Relaxed structures: Sr3PtIn3Sn2

One point defect at a time was put into Sr3PtIn3Sn2: In vacancy; Sn-on-In antisite; Sn vacancy. The perfect cell has 27 atoms. Its lattice was held, and the atoms relaxed.

Sr3PtIn3Sn2 (P31m), relaxed in r2SCAN (VASP):
{"group": "P31m", "cell": {"a": 7.816, "c": 4.725}, "sites": [["In", "3c", 0, 0.7702, 0.5003], ["Pt", "1a", 0, 0, 0.0001], ["Sn", "2b", "1/3", "2/3", 0.4998], ["Sr", "3c", 0, 0.4043, 0.9998]]}

Sr3PtIn3Sn2 (P31m), relaxed in PBEsol (VASP):
{"group": "P31m", "cell": {"a": 7.734, "c": 4.666}, "sites": [["In", "3c", 0, 0.7696, 0.5003], ["Pt", "1a", 0, 0, 0.0002], ["Sn", "2b", "1/3", "2/3", 0.4997], ["Sr", "3c", 0, 0.4047, 0.9998]]}

A neutral In vacancy in Sr3PtIn3Sn2 (P31m), 27-atom cell, relaxed in r2SCAN (VASP):
26
Lattice="7.8165 0 4.7254 -3.9082 6.7693 4.7254 -3.9082 -6.7693 4.7254" pbc="T T T"
Pt 0.199 0 0.133
In -1.713 0 2.403
In 0.908 -1.655 2.454
In 0.908 1.655 2.454
Sr -1.629 -2.787 4.714
Pt -0.03 0 4.711
Sr 3.138 0 4.698
Sr -1.629 2.787 4.714
In -1.85 0 6.939
In 0.844 -1.587 7.004
In 0.844 1.587 7.004
Sn -0.044 -4.476 7.122
Sn 3.89 -2.278 7.056
Sn -3.951 -2.2 7.099
Sn -3.951 2.2 7.099
Sn 3.89 2.278 7.056
Sn -0.044 4.476 7.122
Sr 2.335 -4.092 9.423
Pt 0.267 0 9.358
Sr 3.209 0 9.382
Sr 2.335 4.092 9.423
Sr -1.565 -2.575 9.497
Sr -4.667 0 9.54
Sr -1.565 2.575 9.497
In 0.835 -1.481 11.831
In 0.835 1.481 11.831

A neutral In vacancy in Sr3PtIn3Sn2 (P31m), 27-atom cell, relaxed in PBEsol (VASP):
26
Lattice="7.7338 0 4.6662 -3.8669 6.6976 4.6662 -3.8669 -6.6976 4.6662" pbc="T T T"
Pt 0.19 0 0.122
In 0.9 -1.625 2.425
In -1.719 0 2.362
In 0.9 1.625 2.425
Sr 3.11 0 4.645
Sr -1.614 -2.758 4.662
Pt -0.032 0 4.653
Sr -1.614 2.758 4.662
In 0.85 -1.577 6.916
In -1.816 0 6.885
In 0.85 1.577 6.916
Sn -0.032 -4.443 7.032
Sn 3.85 -2.256 6.97
Sn -3.915 -2.185 7.007
Sn -3.915 2.185 7.007
Sn 3.85 2.256 6.97
Sn -0.032 4.443 7.032
Pt 0.244 0 9.237
Sr 2.313 -4.05 9.309
Sr 3.181 0 9.272
Sr 2.313 4.05 9.309
Sr -1.553 -2.557 9.37
Sr -4.609 0 9.406
Sr -1.553 2.557 9.37
In 0.816 -1.468 11.676
In 0.816 1.468 11.676

A neutral Sn-on-In antisite in Sr3PtIn3Sn2 (P31m), 27-atom cell, relaxed in r2SCAN (VASP):
27
Lattice="7.8165 0 4.7254 -3.9082 6.7693 4.7254 -3.9082 -6.7693 4.7254" pbc="T T T"
In 0.881 -1.545 2.355
In -1.811 0 2.378
In 0.881 1.545 2.355
Sr -1.574 -2.74 4.722
Pt -0.01 0 4.723
Sr 3.145 0 4.731
Sr -1.574 2.74 4.722
Sn -0.016 -4.519 7.093
Sn -3.892 -2.257 7.085
Sn 3.913 -2.254 7.088
In 0.895 -1.553 7.101
In -1.785 0 7.068
In 0.895 1.553 7.101
Sn -3.892 2.257 7.085
Sn 3.913 2.254 7.088
Sn -0.016 4.519 7.093
Sr 2.331 -4.034 9.445
Sr -4.666 0 9.446
Sr 2.331 4.034 9.445
Sr -1.583 -2.737 9.465
Pt -0.001 0 9.466
Sr 3.161 0 9.453
Sr -1.583 2.737 9.465
In 0.931 -1.569 11.806
Sn -1.791 0 11.817
In 0.931 1.569 11.806
Pt -0.014 0 14.152

A neutral Sn-on-In antisite in Sr3PtIn3Sn2 (P31m), 27-atom cell, relaxed in PBEsol (VASP):
27
Lattice="7.7338 0 4.6662 -3.8669 6.6976 4.6662 -3.8669 -6.6976 4.6662" pbc="T T T"
In 0.876 -1.534 2.324
In -1.795 0 2.344
In 0.876 1.534 2.324
Sr -1.56 -2.712 4.664
Pt -0.006 0 4.662
Sr 3.117 0 4.672
Sr -1.56 2.712 4.664
Sn -0.015 -4.469 7.005
Sn -3.851 -2.233 6.997
Sn 3.871 -2.23 7
In 0.888 -1.54 7.011
In -1.773 0 6.984
In 0.888 1.54 7.011
Sn -3.851 2.233 6.997
Sn 3.871 2.23 7
Sn -0.015 4.469 7.005
Sr 2.304 -3.985 9.327
Sr -1.569 -2.713 9.346
Sr -4.613 0 9.33
Pt -0.008 0 9.348
Sr 3.13 0 9.335
Sr -1.569 2.713 9.346
Sr 2.304 3.985 9.327
In 0.924 -1.557 11.658
Sn -1.772 0 11.668
In 0.924 1.557 11.658
Pt -0.017 0 13.972

A neutral Sn vacancy in Sr3PtIn3Sn2 (P31m), 27-atom cell, relaxed in r2SCAN (VASP):
{"group": "R3", "cell": {"a": 13.539, "c": 14.176}, "sites": [["In", "9b", 0.0733, 0.5917, 0.8324], ["In", "9b", 0.0754, 0.8203, 0.4988], ["In", "9b", 0.0756, 0.8222, 0.8352], ["Pt", "9b", 0.0007, 0.6672, 0.6662], ["Sn", "3a", 0, 0, 0.4926], ["Sn", "3a", 0, 0, 0.8407], ["Sn", "9b", 0.0033, 0.3418, 0.167], ["Sr", "9b", 0.1963, 0.0645, 0.667], ["Sr", "9b", 0.1976, 0.4681, 0.992], ["Sr", "9b", 0.1981, 0.4667, 0.6747]]}

A neutral Sn vacancy in Sr3PtIn3Sn2 (P31m), 27-atom cell, relaxed in PBEsol (VASP):
{"group": "R3", "cell": {"a": 13.395, "c": 13.998}, "sites": [["In", "9b", 0.0745, 0.5907, 0.1657], ["In", "9b", 0.0753, 0.8203, 0.8323], ["In", "9b", 0.076, 0.8223, 0.1683], ["Pt", "9b", 0.0006, 0.6672, 0.9995], ["Sn", "3a", 0, 0, 0.1735], ["Sn", "3a", 0, 0, 0.8268], ["Sn", "9b", 0.0034, 0.3415, 0.5004], ["Sr", "9b", 0.1959, 0.0638, 0.0006], ["Sr", "9b", 0.1976, 0.0624, 0.6584], ["Sr", "9b", 0.1985, 0.4678, 0.0081]]}
